Relaxed structures: In3GaAl2N6

One point defect at a time was put into In3GaAl2N6: N vacancy (site 2 of 6); Ga-on-Al antisite (site 2 of 2); Al-on-In antisite (site 3 of 3). The perfect cell has 36 atoms. Its lattice was held, and the atoms relaxed.

In3GaAl2N6 (P3m1), relaxed in PBEsol (VASP):
{"group": "P3m1", "cell": {"a": 3.324, "c": 16.389}, "sites": [["Al", "1a", 0, 0, 0.1636], ["Al", "1b", "1/3", "2/3", 0.6773], ["Ga", "1a", 0, 0, 0.8293], ["In", "1a", 0, 0, 0.5114], ["In", "1b", "1/3", "2/3", 0.3289], ["In", "1b", "1/3", "2/3", 0.9978], ["N", "1a", 0, 0, 0.2776], ["N", "1a", 0, 0, 0.6445], ["N", "1a", 0, 0, 0.9466], ["N", "1b", "1/3", "2/3", 0.1309], ["N", "1b", "1/3", "2/3", 0.4595], ["N", "1b", "1/3", "2/3", 0.7924]]}

A neutral N vacancy (site 2 of 6) in In3GaAl2N6 (P3m1), 36-atom cell, spin-polarized, relaxed in PBEsol (VASP):
{"group": "P31m", "cell": {"a": 5.758, "c": 16.389}, "sites": [["Al", "1a", 0, 0, 0.6772], ["Al", "2b", "1/3", "2/3", 0.6793], ["Al", "3c", 0, 0.3753, 0.1617], ["Ga", "3c", 0, 0.3264, 0.831], ["In", "1a", 0, 0, 0.0189], ["In", "1a", 0, 0, 0.3268], ["In", "2b", "1/3", "2/3", 0.3297], ["In", "2b", "1/3", "2/3", 0.9905], ["In", "3c", 0, 0.3323, 0.5119], ["N", "1a", 0, 0, 0.4572], ["N", "1a", 0, 0, 0.7918], ["N", "2b", "1/3", "2/3", 0.126], ["N", "2b", "1/3", "2/3", 0.4589], ["N", "2b", "1/3", "2/3", 0.7955], ["N", "3c", 0, 0.3167, 0.9491], ["N", "3c", 0, 0.3342, 0.6458], ["N", "3c", 0, 0.3343, 0.2729]]}

A neutral Ga-on-Al antisite (site 2 of 2) in In3GaAl2N6 (P3m1), 36-atom cell, relaxed in PBEsol (VASP):
{"group": "P31m", "cell": {"a": 5.758, "c": 16.389}, "sites": [["Al", "2b", "1/3", "2/3", 0.6773], ["Al", "3c", 0, 0.3329, 0.1636], ["Ga", "1a", 0, 0, 0.6772], ["Ga", "3c", 0, 0.3348, 0.83], ["In", "1a", 0, 0, 0.3294], ["In", "1a", 0, 0, 0.9978], ["In", "2b", "1/3", "2/3", 0.3283], ["In", "2b", "1/3", "2/3", 0.9984], ["In", "3c", 0, 0.3346, 0.5107], ["N", "1a", 0, 0, 0.1307], ["N", "1a", 0, 0, 0.46], ["N", "1a", 0, 0, 0.7951], ["N", "2b", "1/3", "2/3", 0.1312], ["N", "2b", "1/3", "2/3", 0.4586], ["N", "2b", "1/3", "2/3", 0.7925], ["N", "3c", 0, 0.3325, 0.2775], ["N", "3c", 0, 0.334, 0.9471], ["N", "3c", 0, 0.342, 0.6434]]}

A neutral Al-on-In antisite (site 3 of 3) in In3GaAl2N6 (P3m1), 36-atom cell, relaxed in PBEsol (VASP):
{"group": "P31m", "cell": {"a": 5.758, "c": 16.389}, "sites": [["Al", "1a", 0, 0, 0.3262], ["Al", "1a", 0, 0, 0.6765], ["Al", "2b", "1/3", "2/3", 0.6745], ["Al", "3c", 0, 0.3276, 0.1681], ["Ga", "3c", 0, 0.3347, 0.8293], ["In", "1a", 0, 0, 0.9977], ["In", "2b", "1/3", "2/3", 0.001], ["In", "2b", "1/3", "2/3", 0.3287], ["In", "3c", 0, 0.3246, 0.507], ["N", "1a", 0, 0, 0.1311], ["N", "1a", 0, 0, 0.4441], ["N", "1a", 0, 0, 0.7924], ["N", "2b", "1/3", "2/3", 0.1361], ["N", "2b", "1/3", "2/3", 0.4594], ["N", "2b", "1/3", "2/3", 0.7908], ["N", "3c", 0, 0.3043, 0.2834], ["N", "3c", 0, 0.3308, 0.6416], ["N", "3c", 0, 0.3358, 0.9476]]}
